Relaxed structures: ZnSiAs2

In ZnSiAs2, one Si atom in 8 was replaced by Ga, Ge or In. All runs used one cell of 32 atoms, in which the atoms and the lattice relaxed.

Ga substituting for Si in ZnSiAs2 (I-42d), 1 in 8, relaxed in r2SCAN (VASP):
{"group": "I-4", "cell": {"a": 7.908, "c": 22.102}, "sites": [["As", "8g", 0.0059, 0.7486, 0.8151], ["As", "8g", 0.0061, 0.7443, 0.3122], ["As", "8g", 0.0062, 0.2478, 0.0604], ["As", "8g", 0.0066, 0.2417, 0.5636], ["Ga", "2d", 0, 0.5, 0.75], ["Si", "2a", 0, 0, 0], ["Si", "2b", 0, 0, 0.5], ["Si", "2c", 0, 0.5, 0.25], ["Si", "8g", 0.2463, 0.2499, 0.1247], ["Zn", "4e", 0, 0, 0.2489], ["Zn", "4f", 0, 0.5, 0.5032], ["Zn", "8g", 0.2465, 0.7497, 0.1243]]}

Ga substituting for Si in ZnSiAs2 (I-42d), 1 in 8, relaxed in PBEsol (VASP):
{"group": "I-4", "cell": {"a": 7.891, "c": 22.094}, "sites": [["As", "8g", 0.0047, 0.7492, 0.8148], ["As", "8g", 0.005, 0.2491, 0.0604], ["As", "8g", 0.0051, 0.2428, 0.5638], ["As", "8g", 0.0051, 0.7455, 0.3122], ["Ga", "2d", 0, 0.5, 0.75], ["Si", "2a", 0, 0, 0], ["Si", "2b", 0, 0, 0.5], ["Si", "2c", 0, 0.5, 0.25], ["Si", "8g", 0.2464, 0.2498, 0.1248], ["Zn", "4e", 0, 0, 0.2489], ["Zn", "4f", 0, 0.5, 0.5033], ["Zn", "8g", 0.2461, 0.7494, 0.1245]]}

Ge substituting for Si in ZnSiAs2 (I-42d), 1 in 8, relaxed in r2SCAN (VASP):
{"group": "I-4", "cell": {"a": 7.949, "c": 21.895}, "sites": [["As", "8g", 0.006, 0.7492, 0.8144], ["As", "8g", 0.0063, 0.2448, 0.0616], ["As", "8g", 0.0066, 0.7433, 0.3125], ["As", "8g", 0.0072, 0.2426, 0.5627], ["Ge", "2d", 0, 0.5, 0.75], ["Si", "2a", 0, 0, 0], ["Si", "2b", 0, 0, 0.5], ["Si", "2c", 0, 0.5, 0.25], ["Si", "8g", 0.2484, 0.2509, 0.1245], ["Zn", "4e", 0, 0, 0.2501], ["Zn", "4f", 0, 0.5, 0.5011], ["Zn", "8g", 0.2485, 0.2506, 0.3757]]}

Ge substituting for Si in ZnSiAs2 (I-42d), 1 in 8, relaxed in PBEsol (VASP):
{"group": "I-4", "cell": {"a": 7.934, "c": 21.88}, "sites": [["As", "8g", 0.0048, 0.7503, 0.8144], ["As", "8g", 0.0051, 0.2459, 0.0617], ["As", "8g", 0.0056, 0.7445, 0.3125], ["As", "8g", 0.0059, 0.2438, 0.5627], ["Ge", "2d", 0, 0.5, 0.75], ["Si", "2a", 0, 0, 0], ["Si", "2b", 0, 0, 0.5], ["Si", "2c", 0, 0.5, 0.25], ["Si", "8g", 0.2485, 0.2509, 0.1245], ["Zn", "4e", 0, 0, 0.2501], ["Zn", "4f", 0, 0.5, 0.5011], ["Zn", "8g", 0.2484, 0.2506, 0.3756]]}

In substituting for Si in ZnSiAs2 (I-42d), 1 in 8, relaxed in r2SCAN (VASP):
{"group": "I-4", "cell": {"a": 7.935, "c": 22.27}, "sites": [["As", "8g", 0.0056, 0.2513, 0.0583], ["As", "8g", 0.0061, 0.7613, 0.8196], ["As", "8g", 0.0066, 0.7432, 0.3122], ["As", "8g", 0.0073, 0.2397, 0.5643], ["In", "2d", 0, 0.5, 0.75], ["Si", "2a", 0, 0, 0], ["Si", "2b", 0, 0, 0.5], ["Si", "2c", 0, 0.5, 0.25], ["Si", "8g", 0.2425, 0.253, 0.1233], ["Zn", "4e", 0, 0, 0.2497], ["Zn", "4f", 0, 0.5, 0.5061], ["Zn", "8g", 0.2441, 0.7458, 0.123]]}

In substituting for Si in ZnSiAs2 (I-42d), 1 in 8, relaxed in PBEsol (VASP):
{"group": "I-4", "cell": {"a": 7.916, "c": 22.253}, "sites": [["As", "8g", 0.0042, 0.7621, 0.8194], ["As", "8g", 0.0051, 0.2526, 0.0582], ["As", "8g", 0.0054, 0.7443, 0.3122], ["As", "8g", 0.006, 0.2406, 0.5644], ["In", "2d", 0, 0.5, 0.75], ["Si", "2a", 0, 0, 0], ["Si", "2b", 0, 0, 0.5], ["Si", "2c", 0, 0.5, 0.25], ["Si", "8g", 0.2427, 0.2528, 0.1235], ["Zn", "4e", 0, 0, 0.2499], ["Zn", "4f", 0, 0.5, 0.5063], ["Zn", "8g", 0.2435, 0.7452, 0.1228]]}
